Relaxed structures: CdS

In CdS, one Cd atom in 18 was replaced by Fe, Ni or Mo. All runs used one cell of 36 atoms, in which the atoms and the lattice relaxed.

Fe substituting for Cd in CdS (P63mc), 1 in 18, spin-polarized, relaxed in r2SCAN:
{"group": "R3m", "cell": {"a": 12.431, "c": 20.216}, "sites": [["Cd", "3a", 0, 0, 0.1105], ["Cd", "3a", 0, 0, 0.4438], ["Cd", "9b", 0.1097, 0.2194, 0.9426], ["Cd", "9b", 0.1101, 0.2203, 0.6133], ["Cd", "9b", 0.1108, 0.5554, 0.9438], ["Cd", "18c", 0.0006, 0.3311, 0.7773], ["Fe", "3a", 0, 0, 0.7778], ["S", "3a", 0, 0, 0.236], ["S", "3a", 0, 0, 0.5693], ["S", "3a", 0, 0, 0.8948], ["S", "9b", 0.1038, 0.2075, 0.7397], ["S", "9b", 0.1107, 0.5554, 0.0694], ["S", "9b", 0.1108, 0.5554, 0.7356], ["S", "18c", 0.0003, 0.3347, 0.2368]]}

Fe substituting for Cd in CdS (P63mc), 1 in 18, spin-polarized, relaxed in PBEsol:
{"group": "R3m", "cell": {"a": 12.305, "c": 20.052}, "sites": [["Cd", "3a", 0, 0, 0.4439], ["Cd", "3a", 0, 0, 0.7772], ["Cd", "9b", 0.1096, 0.2192, 0.2759], ["Cd", "9b", 0.11, 0.22, 0.947], ["Cd", "9b", 0.1109, 0.5554, 0.2771], ["Cd", "18c", 0.0005, 0.3309, 0.1107], ["Fe", "3a", 0, 0, 0.1112], ["S", "3a", 0, 0, 0.2265], ["S", "3a", 0, 0, 0.5692], ["S", "3a", 0, 0, 0.9025], ["S", "9b", 0.1025, 0.2049, 0.0736], ["S", "9b", 0.1106, 0.5553, 0.4025], ["S", "9b", 0.1108, 0.5554, 0.0687], ["S", "18c", 0.0004, 0.3349, 0.5701]]}

Ni substituting for Cd in CdS (P63mc), 1 in 18, spin-polarized, relaxed in r2SCAN:
{"group": "R3m", "cell": {"a": 12.421, "c": 20.135}, "sites": [["Cd", "3a", 0, 0, 0.4432], ["Cd", "3a", 0, 0, 0.7778], ["Cd", "9b", 0.1087, 0.2175, 0.274], ["Cd", "9b", 0.1099, 0.2198, 0.9483], ["Cd", "9b", 0.1111, 0.2222, 0.6106], ["Cd", "18c", 0.0007, 0.3314, 0.1106], ["Ni", "3a", 0, 0, 0.1085], ["S", "3a", 0, 0, 0.2233], ["S", "3a", 0, 0, 0.5691], ["S", "3a", 0, 0, 0.9035], ["S", "9b", 0.1025, 0.205, 0.0753], ["S", "9b", 0.1109, 0.5554, 0.4031], ["S", "9b", 0.111, 0.5555, 0.0679], ["S", "18c", 0.001, 0.3354, 0.5705]]}

Ni substituting for Cd in CdS (P63mc), 1 in 18, spin-polarized, relaxed in PBEsol:
{"group": "R3m", "cell": {"a": 12.286, "c": 19.975}, "sites": [["Cd", "3a", 0, 0, 0.4433], ["Cd", "3a", 0, 0, 0.7774], ["Cd", "9b", 0.1086, 0.2173, 0.2747], ["Cd", "9b", 0.1097, 0.2195, 0.9484], ["Cd", "9b", 0.1109, 0.5554, 0.2771], ["Cd", "18c", 0.0011, 0.3304, 0.1105], ["Ni", "3a", 0, 0, 0.1101], ["S", "3a", 0, 0, 0.223], ["S", "3a", 0, 0, 0.569], ["S", "3a", 0, 0, 0.903], ["S", "9b", 0.1008, 0.2016, 0.0752], ["S", "9b", 0.1105, 0.5553, 0.4028], ["S", "9b", 0.1106, 0.5553, 0.0681], ["S", "18c", 0.0007, 0.3355, 0.5703]]}

Mo substituting for Cd in CdS (P63mc), 1 in 18, spin-polarized, relaxed in r2SCAN:
{"group": "R3m", "cell": {"a": 12.455, "c": 20.279}, "sites": [["Cd", "3a", 0, 0, 0.1119], ["Cd", "3a", 0, 0, 0.4441], ["Cd", "9b", 0.1099, 0.2198, 0.9425], ["Cd", "9b", 0.1105, 0.2211, 0.612], ["Cd", "9b", 0.1111, 0.5556, 0.9446], ["Cd", "18c", 0.0003, 0.334, 0.4445], ["Mo", "3a", 0, 0, 0.7751], ["S", "3a", 0, 0, 0.2368], ["S", "3a", 0, 0, 0.5696], ["S", "3a", 0, 0, 0.8926], ["S", "9b", 0.1041, 0.2082, 0.7393], ["S", "9b", 0.1107, 0.2213, 0.0686], ["S", "9b", 0.1107, 0.5554, 0.07], ["S", "18c", 0.0004, 0.3329, 0.5703]]}

Mo substituting for Cd in CdS (P63mc), 1 in 18, spin-polarized, relaxed in PBEsol (doubtful):
{"group": "R3m", "cell": {"a": 12.341, "c": 20.127}, "sites": [["Cd", "3a", 0, 0, 0.1124], ["Cd", "3a", 0, 0, 0.4442], ["Cd", "9b", 0.1096, 0.2192, 0.9427], ["Cd", "9b", 0.1107, 0.2214, 0.6117], ["Cd", "9b", 0.1111, 0.5555, 0.9449], ["Cd", "18c", 0.0006, 0.3337, 0.778], ["Mo", "3a", 0, 0, 0.7743], ["S", "3a", 0, 0, 0.2371], ["S", "3a", 0, 0, 0.5697], ["S", "3a", 0, 0, 0.8902], ["S", "9b", 0.1033, 0.2067, 0.7394], ["S", "9b", 0.1104, 0.2208, 0.0685], ["S", "9b", 0.1104, 0.5552, 0.0701], ["S", "18c", 0.0001, 0.3339, 0.237]]}
